Relaxed structures: Cu2CdGeTe4

Shear strain was applied to Cu2CdGeTe4 between [110] and [001]. The strain is the decrease of the right angle between them, in hundredths of a radian. Only the atoms relaxed in the strained cells.

Cu2CdGeTe4 (I-42m), relaxed in N12 (VASP):
{"group": "I-42m", "cell": {"a": 6.159, "c": 11.94}, "sites": [["Cd", "2a", 0, 0, 0], ["Cu", "4d", 0, 0.5, 0.25], ["Ge", "2b", 0, 0, 0.5], ["Te", "8i", 0.2356, 0.2356, 0.6375]]}

Cu2CdGeTe4 (I-42m), relaxed in LDA (VASP):
{"group": "I-42m", "cell": {"a": 6.072, "c": 11.82}, "sites": [["Cd", "2a", 0, 0, 0], ["Cu", "4d", 0, 0.5, 0.25], ["Ge", "2b", 0, 0, 0.5], ["Te", "8i", 0.2381, 0.2381, 0.6391]]}

Cu2CdGeTe4 (I-42m), +1.5% shear strain between [110] and [001], relaxed in r2SCAN (VASP):
{"group": "Cm", "cell": {"a": 8.745, "b": 8.744, "c": 7.37, "beta": 125.52}, "sites": [["Cd", "2a", 0.002, 0, 0.0001], ["Cu", "4b", 0.0006, 0.2498, 0.5], ["Ge", "2a", 0.0007, 0.5, 0.9999], ["Te", "2a", 0.372, 0.5, 0.2746], ["Te", "2a", 0.4016, 0, 0.2758], ["Te", "4b", 0.3613, 0.2356, 0.7248]]}

Cu2CdGeTe4 (I-42m), +1.5% shear strain between [110] and [001], relaxed in PBEsol (Quantum ESPRESSO):
{"group": "Cm", "cell": {"a": 8.685, "b": 8.685, "c": 7.323, "beta": 125.51}, "sites": [["Cd", "2a", 0.002, 0, 0.0001], ["Cu", "4b", 0.0007, 0.2497, 0.5], ["Ge", "2a", 0.0007, 0.5, 0.9999], ["Te", "2a", 0.3746, 0.5, 0.2765], ["Te", "2a", 0.4008, 0, 0.2778], ["Te", "4b", 0.3602, 0.2373, 0.7229]]}

Cu2CdGeTe4 (I-42m), +1.5% shear strain between [110] and [001], relaxed in N12 (VASP):
{"group": "Cm", "cell": {"a": 8.71, "b": 8.709, "c": 7.338, "beta": 125.54}, "sites": [["Cd", "2a", 0.0018, 0, 0.0002], ["Cu", "4b", 0.0007, 0.2498, 0.4999], ["Ge", "2a", 0.0006, 0.5, 0.9998], ["Te", "2a", 0.3717, 0.5, 0.2743], ["Te", "2a", 0.4013, 0, 0.2756], ["Te", "4b", 0.3616, 0.2356, 0.7251]]}

Cu2CdGeTe4 (I-42m), +1.5% shear strain between [110] and [001], relaxed in LDA (VASP):
{"group": "Cm", "cell": {"a": 8.587, "b": 8.587, "c": 7.253, "beta": 125.43}, "sites": [["Cd", "2a", 0.0022, 0, 0.0002], ["Cu", "4b", 0.0006, 0.2497, 0.4999], ["Ge", "2a", 0.0007, 0.5, 0.9998], ["Te", "2a", 0.376, 0.5, 0.2775], ["Te", "2a", 0.4006, 0, 0.2788], ["Te", "4b", 0.3597, 0.2382, 0.7219]]}

Cu2CdGeTe4 (I-42m), +1.5% shear strain between [110] and [001], relaxed in HSE06 (VASP):
{"group": "Cm", "cell": {"a": 8.767, "b": 8.767, "c": 7.389, "beta": 125.52}, "sites": [["Cd", "2a", 0.0014, 0, 0], ["Cu", "4b", 0.0012, 0.2497, 0.5], ["Ge", "2a", 0.0002, 0.5, 0], ["Te", "2a", 0.3676, 0.5, 0.2701], ["Te", "2a", 0.4007, 0, 0.2717], ["Te", "4b", 0.3639, 0.2338, 0.7291]]}

Cu2CdGeTe4 (I-42m), +3% shear strain between [110] and [001], relaxed in r2SCAN (VASP):
{"group": "Cm", "cell": {"a": 8.745, "b": 8.744, "c": 7.317, "beta": 124.96}, "sites": [["Cd", "2a", 0.0046, 0, 0.0003], ["Cu", "4b", 0.0007, 0.2495, 0.5], ["Ge", "2a", 0.0015, 0.5, 0.9996], ["Te", "2a", 0.3712, 0.5, 0.2737], ["Te", "2a", 0.4017, 0, 0.2767], ["Te", "4b", 0.3598, 0.2357, 0.7249]]}

Cu2CdGeTe4 (I-42m), +3% shear strain between [110] and [001], relaxed in PBEsol (Quantum ESPRESSO):
{"group": "Cm", "cell": {"a": 8.686, "b": 8.685, "c": 7.27, "beta": 124.94}, "sites": [["Cd", "2a", 0.0039, 0, 0.0001], ["Cu", "4b", 0.0014, 0.2495, 0.4999], ["Ge", "2a", 0.0013, 0.5, 0.9997], ["Te", "2a", 0.3735, 0.5, 0.276], ["Te", "2a", 0.4002, 0, 0.2784], ["Te", "4b", 0.3591, 0.2374, 0.723]]}

Cu2CdGeTe4 (I-42m), +3% shear strain between [110] and [001], relaxed in N12 (VASP):
{"group": "Cm", "cell": {"a": 8.71, "b": 8.709, "c": 7.285, "beta": 124.98}, "sites": [["Cd", "2a", 0.0032, 0, 0.0004], ["Cu", "4b", 0.0017, 0.2496, 0.4999], ["Ge", "2a", 0.0008, 0.5, 0.9996], ["Te", "2a", 0.3703, 0.5, 0.2739], ["Te", "2a", 0.4005, 0, 0.2761], ["Te", "4b", 0.3609, 0.2357, 0.7251]]}

Cu2CdGeTe4 (I-42m), +3% shear strain between [110] and [001], relaxed in LDA (VASP):
{"group": "Cm", "cell": {"a": 8.588, "b": 8.587, "c": 7.201, "beta": 124.87}, "sites": [["Cd", "2a", 0.0042, 0, 0.0002], ["Cu", "4b", 0.0012, 0.2495, 0.4999], ["Ge", "2a", 0.0014, 0.5, 0.9996], ["Te", "2a", 0.3749, 0.5, 0.277], ["Te", "2a", 0.4001, 0, 0.2795], ["Te", "4b", 0.3584, 0.2383, 0.722]]}

Cu2CdGeTe4 (I-42m), +3% shear strain between [110] and [001], relaxed in HSE06 (VASP):
{"group": "Cm", "cell": {"a": 8.768, "b": 8.767, "c": 7.336, "beta": 124.96}, "sites": [["Cd", "2a", 0.0029, 0, 0], ["Cu", "4b", 0.0022, 0.2494, 0.5], ["Ge", "2a", 0.0005, 0.5, 0.9999], ["Te", "2a", 0.366, 0.5, 0.2696], ["Te", "2a", 0.3998, 0, 0.2722], ["Te", "4b", 0.3633, 0.2339, 0.7292]]}

Cu2CdGeTe4 (I-42m), +4.5% shear strain between [110] and [001], relaxed in r2SCAN (VASP):
{"group": "Cm", "cell": {"a": 8.747, "b": 8.744, "c": 7.264, "beta": 124.39}, "sites": [["Cd", "2a", 0.0068, 0, 0.0004], ["Cu", "4b", 0.0013, 0.2492, 0.4999], ["Ge", "2a", 0.002, 0.5, 0.9992], ["Te", "2a", 0.37, 0.5, 0.2729], ["Te", "2a", 0.4014, 0, 0.2775], ["Te", "4b", 0.3586, 0.2359, 0.725]]}

Cu2CdGeTe4 (I-42m), +4.5% shear strain between [110] and [001], relaxed in PBEsol (Quantum ESPRESSO):
{"group": "Cm", "cell": {"a": 8.687, "b": 8.685, "c": 7.218, "beta": 124.38}, "sites": [["Cd", "2a", 0.0062, 0, 0.0005], ["Cu", "4b", 0.0021, 0.2492, 0.4999], ["Ge", "2a", 0.0017, 0.5, 0.9992], ["Te", "2a", 0.3722, 0.5, 0.2753], ["Te", "2a", 0.4001, 0, 0.2792], ["Te", "4b", 0.3578, 0.2376, 0.7231]]}

Cu2CdGeTe4 (I-42m), +4.5% shear strain between [110] and [001], relaxed in N12 (VASP):
{"group": "Cm", "cell": {"a": 8.712, "b": 8.709, "c": 7.232, "beta": 124.41}, "sites": [["Cd", "2a", 0.0048, 0, 0.0006], ["Cu", "4b", 0.0027, 0.2494, 0.4998], ["Ge", "2a", 0.0011, 0.5, 0.9992], ["Te", "2a", 0.3688, 0.5, 0.2734], ["Te", "2a", 0.3998, 0, 0.2767], ["Te", "4b", 0.3601, 0.2358, 0.7252]]}

Cu2CdGeTe4 (I-42m), +4.5% shear strain between [110] and [001], relaxed in LDA (VASP):
{"group": "Cm", "cell": {"a": 8.589, "b": 8.587, "c": 7.149, "beta": 124.3}, "sites": [["Cd", "2a", 0.006, 0, 0.0006], ["Cu", "4b", 0.0021, 0.2493, 0.4999], ["Ge", "2a", 0.0018, 0.5, 0.9991], ["Te", "2a", 0.3735, 0.5, 0.2765], ["Te", "2a", 0.3996, 0, 0.28], ["Te", "4b", 0.3574, 0.2385, 0.722]]}

Cu2CdGeTe4 (I-42m), +4.5% shear strain between [110] and [001], relaxed in HSE06 (VASP):
{"group": "Cm", "cell": {"a": 8.769, "b": 8.767, "c": 7.283, "beta": 124.39}, "sites": [["Cd", "2a", 0.0043, 0, 0.0002], ["Cu", "4b", 0.0034, 0.2491, 0.4998], ["Ge", "2a", 0.0004, 0.5, 0.9997], ["Te", "2a", 0.364, 0.5, 0.2687], ["Te", "2a", 0.3991, 0, 0.2732], ["Te", "4b", 0.3627, 0.2339, 0.7293]]}
